Crystal record: HfTiZr2N4 (P-6m2)

HfTiZr2N4 was derived from HfZrN2 (P3m1; itself made from ZrN by substitution) by making a 1 + 1 superlattice of Hf and Ti (0001) planes.

How was it computed?
Structure relaxed by PBE in the program Quantum ESPRESSO. Relaxed separately: the machine-learned potential PET-OMAD-S and PBEsol (GPAW).

Computing times, on virtual CPUs of a shared server
Method | k-points | One run
PBE (Quantum ESPRESSO) | 14×14×4 | 2.5 min on 4 CPUs
PBEsol (GPAW) | 14×14×4 | not given
r2SCAN (VASP) | 14×14×4 | not given
PET-OMAD-S | n/a | under 1 s on 1 CPU
One run is the wall time to compute the 8-atom cell from scratch, at fixed geometry with those k-points, plus any analysis of its bands, orbitals and charges, which differs between methods.

The density of states is a broadened average over interpolated bands, and can be 20% or more from the value at the Fermi level itself.

Where are the atoms?
{"space_group": "P-6m2 (No. 187)", "abc_angstrom": [3.128, 3.128, 10.785], "angles": [90, 90, 120], "sites": [["N", "2g", 0, 0, 0.117], ["N", "2g", 0, 0, 0.3742], ["Zr", "2h", 0.3333, 0.6667, 0.244], ["Ti", "1e", 0.6667, 0.3333, 0], ["Hf", "1f", 0.6667, 0.3333, 0.5]]}

What does the calculation predict?
Property | PBE | PET-OMAD-S | PBEsol
Formation energy (eV/atom) | −1.654 | −1.879 | −1.839
Volume per atom (Å³) | 11.42 | 11.03 | 11.08
Bulk modulus (GPa) | n/a | 243 | n/a
Density of states within 0.4 eV of E_F (states/eV per atom) | 0.31 | n/a | 0.29

It has no band gap in PBE, and the states at the Fermi level are mainly Zr d and Ti d.

What is known of its stability?
At 0 K, PET-OMAD-S finds no imaginary vibration in a supercell of 32 atoms.